Relaxed structures: MnFeC2O6

Biaxial strain was applied to MnFeC2O6 in the (0001) plane. Positive strain is tensile. The atoms and the rest of the lattice relaxed, so that the only stress is the imposed one.

MnFeC2O6 (R-3), -1.5% biaxial strain in the (0001) plane, spin-polarized, relaxed in PBE (Quantum ESPRESSO):
{"group": "R-3", "cell": {"a": 4.691, "c": 15.858}, "sites": [["C", "6c", 0, 0, 0.2482], ["Fe", "3b", 0, 0, 0.5], ["Mn", "3a", 0, 0, 0], ["O", "18f", 0.0037, 0.2781, 0.2486]]}

MnFeC2O6 (R-3), +1.5% biaxial strain in the (0001) plane, spin-polarized, relaxed in PBE (Quantum ESPRESSO):
{"group": "R-3", "cell": {"a": 4.834, "c": 15.365}, "sites": [["C", "6c", 0, 0, 0.2483], ["Fe", "3b", 0, 0, 0.5], ["Mn", "3a", 0, 0, 0], ["O", "18f", 0.0042, 0.7332, 0.2486]]}

MnFeC2O6 (R-3), +3% biaxial strain in the (0001) plane, spin-polarized, relaxed in PBE (Quantum ESPRESSO):
{"group": "R-3", "cell": {"a": 4.905, "c": 15.137}, "sites": [["C", "6c", 0, 0, 0.2484], ["Fe", "3b", 0, 0, 0.5], ["Mn", "3a", 0, 0, 0], ["O", "18f", 0.0044, 0.7369, 0.2487]]}

MnFeC2O6 (R-3), +3% biaxial strain in the (0001) plane, other dimensions held, spin-polarized, relaxed in PBE (Quantum ESPRESSO):
{"group": "R-3", "cell": {"a": 4.905, "c": 15.601}, "sites": [["C", "6c", 0, 0, 0.2482], ["Fe", "3b", 0, 0, 0.5], ["Mn", "3a", 0, 0, 0], ["O", "18f", 0.0055, 0.7371, 0.2484]]}
